Relaxed structures: Fe2B2O5

In Fe2B2O5, one B atom in 8 (site 1 of 2) was replaced by Si, Zn or Ge. All runs used one cell of 36 atoms, in which the atoms and the lattice relaxed.

Fe2B2O5 (P-1), spin-polarized, relaxed in PBEsol:
{"group": "P-1", "cell": {"a": 3.063, "b": 6.475, "c": 8.824, "alpha": 77.31, "beta": 88.26, "gamma": 85.57}, "sites": [["B", "2i", 0.3215, 0.693, 0.6312], ["B", "2i", 0.3475, 0.132, 0.1662], ["Fe", "2i", 0.2048, 0.6321, 0.1159], ["Fe", "2i", 0.2195, 0.2162, 0.6771], ["O", "2i", 0.2472, 0.7286, 0.4779], ["O", "2i", 0.2593, 0.9279, 0.1632], ["O", "2i", 0.2644, 0.3094, 0.0527], ["O", "2i", 0.2877, 0.4991, 0.7322], ["O", "2i", 0.4496, 0.86, 0.694]]}

Si substituting for B (site 1 of 2) in Fe2B2O5 (P-1), 1 in 8, spin-polarized, relaxed in PBEsol:
36
Lattice="6.044 -0.1737 -0.0155 0.3235 -6.6016 -0.2095 3.019 2.0665 -8.6622" pbc="T T T"
O 6.947 -0.209 -8.313
O 3.957 -0.136 -8.234
Fe 3.921 -2.382 -7.721
Fe 6.936 -2.45 -7.746
O 7.015 -4.604 -7.522
O 4.044 -4.509 -7.49
B 7.082 0.675 -7.286
B 4.084 0.772 -7.213
O 5.43 -1.812 -6.407
O 2.386 -1.737 -6.412
Fe 2.477 -3.762 -6.236
Fe 5.567 -3.826 -6.181
O 7.665 0.314 -6.054
O 4.631 0.392 -5.975
B 5.153 -0.82 -5.487
B 2.116 -0.719 -5.525
O 3.964 -3.749 -4.875
O 6.992 -3.913 -4.731
O 5.32 -0.955 -4.15
O 2.27 -0.831 -4.182
B 7.306 -3.869 -3.457
Si 3.894 -4.012 -3.331
O 2.318 -4.673 -2.985
O 4.814 -5.236 -2.796
Fe 6.771 -1.036 -2.802
Fe 3.705 -0.819 -2.832
O 6.961 -3.021 -2.453
O 3.987 -2.754 -2.323
B 2.391 -5.335 -1.607
B 5.367 -5.621 -1.54
O 2.212 -0.068 -1.502
O 5.375 -0.342 -1.369
Fe 2.403 -2.151 -1.075
Fe 5.582 -2.368 -1.029
O 5.496 -4.693 -0.56
O 2.418 -4.499 -0.568

Si substituting for B (site 1 of 2) in Fe2B2O5 (P-1), 1 in 8, spin-polarized, relaxed in r2SCAN:
36
Lattice="6.1151 -0.1282 -0.0601 0.2804 -6.5546 -0.2292 3.1334 2.0541 -8.7506" pbc="T T T"
O 7.08 -0.197 -8.434
O 4.049 -0.142 -8.282
Fe 4.033 -2.372 -7.771
Fe 7.067 -2.413 -7.842
O 7.082 -4.559 -7.668
O 4.069 -4.482 -7.589
B 7.211 0.686 -7.42
B 4.175 0.772 -7.277
O 5.569 -1.759 -6.485
O 2.474 -1.729 -6.466
Fe 2.496 -3.77 -6.31
Fe 5.616 -3.795 -6.281
O 7.807 0.348 -6.18
O 4.744 0.423 -6.047
B 5.303 -0.776 -5.572
B 2.181 -0.723 -5.592
O 7.103 -3.888 -4.854
O 4.022 -3.676 -4.914
O 5.499 -0.891 -4.246
O 2.328 -0.825 -4.247
B 7.378 -3.832 -3.578
Si 3.924 -3.883 -3.369
O 2.376 -4.602 -3.035
Fe 3.851 -0.634 -3.047
O 4.842 -5.115 -2.827
Fe 6.913 -1.017 -2.83
O 6.937 -3.037 -2.584
O 3.959 -2.616 -2.375
B 2.417 -5.289 -1.66
B 5.412 -5.533 -1.587
O 2.291 -0.06 -1.554
O 5.461 -0.298 -1.439
Fe 5.644 -2.353 -1.066
Fe 2.274 -2.187 -1.072
O 5.534 -4.626 -0.597
O 2.398 -4.463 -0.62

Zn substituting for B (site 1 of 2) in Fe2B2O5 (P-1), 1 in 8, spin-polarized, relaxed in PBEsol:
36
Lattice="6.1441 -0.1931 0.0291 0.3475 -6.3942 -0.1568 2.9983 2.0536 -8.9193" pbc="T T T"
O 6.933 -0.166 -8.405
O 3.888 -0.112 -8.42
Fe 3.838 -2.286 -8
Fe 6.873 -2.299 -8.036
O 4.146 -4.256 -7.65
O 7.197 -4.333 -7.549
B 7.166 0.712 -7.408
B 4.119 0.821 -7.438
O 8.403 -1.927 -6.596
O 5.383 -1.805 -6.637
Fe 2.568 -3.685 -6.155
O 7.815 0.341 -6.204
O 4.765 0.448 -6.24
Fe 5.734 -3.733 -6.14
B 5.23 -0.775 -5.735
B 2.127 -0.702 -5.714
O 4.07 -3.654 -5.112
O 7.106 -3.777 -4.719
O 5.484 -0.867 -4.407
O 2.377 -0.788 -4.389
B 7.339 -3.866 -3.39
Zn 4.153 -3.647 -3.326
Fe 3.893 -0.62 -3.13
O 1.802 -4.843 -2.923
Fe 6.83 -0.9 -2.936
O 4.821 -5.255 -2.638
O 7.077 -2.849 -2.488
O 3.988 -2.278 -2.12
B 2.292 -5.308 -1.662
O 2.279 -0.24 -1.568
B 5.488 -5.469 -1.448
O 5.786 -0.274 -1.203
Fe 5.67 -2.262 -0.995
Fe 2.361 -2.236 -0.935
O 2.436 -4.431 -0.615
O 5.526 -4.477 -0.485

Zn substituting for B (site 1 of 2) in Fe2B2O5 (P-1), 1 in 8, spin-polarized, relaxed in r2SCAN:
36
Lattice="6.3508 -0.1442 -0.0114 0.3108 -6.3257 -0.0074 3.182 2.2714 -9.09" pbc="T T T"
O 4.106 0.08 -8.56
O 7.235 0.124 -8.529
Fe 7.225 -2.016 -8.199
Fe 4.052 -2.083 -8.107
O 4.344 -4.008 -7.604
B 4.342 0.998 -7.572
O 7.437 -4.009 -7.464
B 7.466 0.988 -7.522
O 8.722 -1.682 -6.768
O 5.681 -1.652 -6.729
O 4.979 0.606 -6.366
O 8.147 0.584 -6.351
Fe 2.681 -3.487 -6.06
Fe 5.889 -3.557 -5.926
B 5.489 -0.613 -5.859
B 2.245 -0.52 -5.848
O 4.188 -3.298 -5.014
O 7.343 -3.53 -4.628
O 5.763 -0.662 -4.535
O 2.485 -0.615 -4.528
B 7.554 -3.602 -3.293
Fe 4.072 -0.627 -3.3
Zn 4.087 -3.689 -3.246
Fe 7.205 -0.678 -3.173
O 1.909 -4.603 -2.82
O 4.947 -5.196 -2.605
O 7.231 -2.624 -2.396
O 4.033 -2.199 -2.13
O 2.311 -0.149 -1.679
B 2.366 -5.153 -1.571
B 5.646 -5.427 -1.439
O 5.973 -0.298 -1.374
Fe 5.678 -2.251 -0.918
Fe 2.47 -2.092 -0.891
O 5.696 -4.44 -0.47
O 2.54 -4.337 -0.497

Ge substituting for B (site 1 of 2) in Fe2B2O5 (P-1), 1 in 8, spin-polarized, relaxed in PBEsol:
36
Lattice="6.1152 0.0785 -0.0629 0.0863 -6.3536 -0.0662 3.2028 2.3139 -9.092" pbc="T T T"
O 7.076 0.248 -8.605
O 3.937 0.245 -8.537
Fe 3.836 -1.878 -8.195
Fe 7.204 -1.849 -8.229
O 7.006 -3.864 -7.694
O 3.977 -3.843 -7.653
B 4.23 1.197 -7.594
B 7.307 1.162 -7.633
O 5.503 -1.539 -6.874
O 2.435 -1.492 -6.598
O 4.98 0.788 -6.46
O 7.998 0.855 -6.426
Fe 2.295 -3.415 -6.129
Fe 5.646 -3.425 -6.066
B 5.384 -0.483 -6.002
B 2.3 -0.419 -5.741
O 4.011 -3.261 -5.04
O 7.017 -3.515 -4.721
O 5.645 -0.588 -4.677
O 2.521 -0.445 -4.407
Ge 3.413 -3.505 -3.399
B 1.308 -3.617 -3.304
Fe 4.226 -0.501 -3.273
Fe 6.867 -0.495 -3.153
O 4.461 -4.903 -2.804
O 1.097 -4.888 -2.571
O 0.927 -2.486 -2.475
O 3.978 -2.182 -2.297
B 5.218 -5.155 -1.654
B 1.954 -5.232 -1.468
O 5.485 -0.127 -1.506
O 2.213 -0.189 -1.42
Fe 5.613 -2.087 -1.109
Fe 2.284 -2.1 -0.91
O 5.369 -4.217 -0.658
O 2.324 -4.258 -0.57

Ge substituting for B (site 1 of 2) in Fe2B2O5 (P-1), 1 in 8, spin-polarized, relaxed in r2SCAN:
36
Lattice="6.4149 0.1033 -0.0677 0.0657 -6.3407 0.0495 3.3746 2.4869 -9.0452" pbc="T T T"
O 4.159 0.352 -8.508
O 7.399 0.452 -8.532
Fe 7.347 -1.702 -8.161
Fe 4.13 -1.81 -8.098
B 4.49 1.29 -7.567
B 7.689 1.334 -7.553
O 4.247 -3.73 -7.532
O 7.439 -3.676 -7.441
O 5.739 -1.428 -6.709
O 8.857 -1.363 -6.72
O 5.216 0.9 -6.416
O 8.427 0.944 -6.406
Fe 2.633 -3.411 -5.931
B 5.613 -0.346 -5.887
Fe 5.949 -3.325 -5.826
B 2.351 -0.414 -5.781
O 4.233 -3.146 -4.861
O 7.391 -3.333 -4.597
O 5.861 -0.382 -4.559
O 2.545 -0.467 -4.442
Fe 4.224 -0.365 -3.277
B 1.347 -3.472 -3.177
Ge 3.566 -3.419 -3.243
Fe 7.255 -0.384 -3.177
O 4.641 -4.803 -2.646
O 1.162 -4.756 -2.481
O 0.981 -2.36 -2.34
O 4.197 -2.061 -2.245
O 5.818 -0.049 -1.586
B 5.433 -5.101 -1.519
O 2.337 -0.086 -1.544
B 2.026 -5.126 -1.424
Fe 5.774 -2.033 -1.021
Fe 2.477 -1.947 -0.857
O 2.433 -4.205 -0.493
O 5.593 -4.181 -0.518
